Tetragonal Ti2TaZn from first principles

The starting structure is a calculated one from the Alexandria database (agm001115799).

PBEsol: plane-wave DFT (our DFT code), gave the structure
PET-OMat-S: machine-learned potential, relaxed for itself

Computing times, on virtual CPUs of a shared Intel Xeon server
Method | k-points | One run
PBEsol (our DFT code) | 12×12×6 | 58 s on 1 CPU
OFR2 (VASP) | 12×12×6 | not given
r2SCAN (our DFT code) | 12×12×6 | 49 s on 1 CPU
HSE06 (our DFT code) | 10×10×5 | 2 min on 2 CPUs
RPA@r2SCAN (VASP) | n/a | not given
PET-OMat-S | n/a | under 1 s on 1 CPU
PBEsol+DMFT (w2dynamics) | 16×16×8 | not given
One run is the wall time to compute the 4-atom cell from scratch, at fixed geometry with those k-points, plus any analysis of its bands, orbitals and charges, which differs between methods. The RPA's time for a cell covers about twenty starts of its program, on the primitive cell and several k-meshes, which count as one run. DMFT's k-points and times are for primitive cells, which can have fewer atoms, and one run covers its bands and all the iterations of its loop.

The plasma energy is the unscreened one, from the bands' slopes on the Fermi surface, which was sampled on a fine grid of its own, and not on the k-mesh. It is not the plasmon's energy, which is shifted by transitions between bands. Among metals that have been measured, Drude fits to optical data mostly come within 10% of such values for simple and noble metals. They are up to about 40% lower for transition metals and their compounds, and lower still for strongly correlated ones. The mean over directions is a root mean square. Spin-orbit coupling can matter with Ta: in tests on metals with 5d elements, it lowered the plasma energy by 5% typically and 17% at most. The product ρλ of resistivity and mean free path follows from the Fermi surface alone, which was sampled on a fine grid of its own, and not on the k-mesh. It assumes one mean free path λ for all electrons, and gives neither ρ nor λ by itself. The smaller it is, the less resistivity a thin film's or wire's surfaces add. As a guide to real films it is rough: among metals that have been measured, fits to resistivity against thickness match it for some, and are larger for most, at times tenfold. The mean over directions is a harmonic one, and can be far from the value in any one direction: here the values in the basal plane and along c differ by a factor of up to 2.2. Spin-orbit coupling can matter with Ta: in tests on W and Pt, it raised ρλ by 10 to 25%.

The crystal is tetragonal (P4/mmm). Its primitive cell in extended XYZ format, in Å:
4
Lattice="3.2281 0 0 0 3.2281 0 0 0 6.1558" pbc="T T T"
Ti 0 0 1.541
Ti 0 0 4.614
Zn 1.614 1.614 3.078
Ta 1.614 1.614 0

Property | Method and value
Formation energy (eV/atom) | PBEsol gives −0.084, PET-OMat-S gives −0.089
Volume per atom (Å³) | PBEsol gives 16.04, PET-OMat-S gives 16.70
Drude plasma energy (mean over directions), in eV | PBEsol gives 4.88
Resistivity times mean free path, ρλ (mean over directions), in 10⁻¹⁶ Ω m² | PBEsol gives 7.33

It has no band gap in PBEsol, and the states at the Fermi level are mainly Ti d and Ta d. It has none in HSE06 either. Dynamical mean-field theory (PBEsol+DMFT in w2dynamics; U = 3.7 eV and J = 0.57 eV on Ti d) describes the paramagnet at 600 K. Such results depend on U and J. The paramagnet is a Fermi liquid. It has a mass enhancement of 1.1 and no large unscreened d moment.

At 0 K, PBEsol finds it unstable against strain. The RPA's numerical error is about 5 meV per atom in a crystal with a clear gap and 15 in one without, or at times three times that, so it doesn't resolve smaller differences. In RPA@r2SCAN (VASP), at the PBEsol geometry and so with some strain energy, this crystal's formation energy from the elements is −0.033 eV/atom.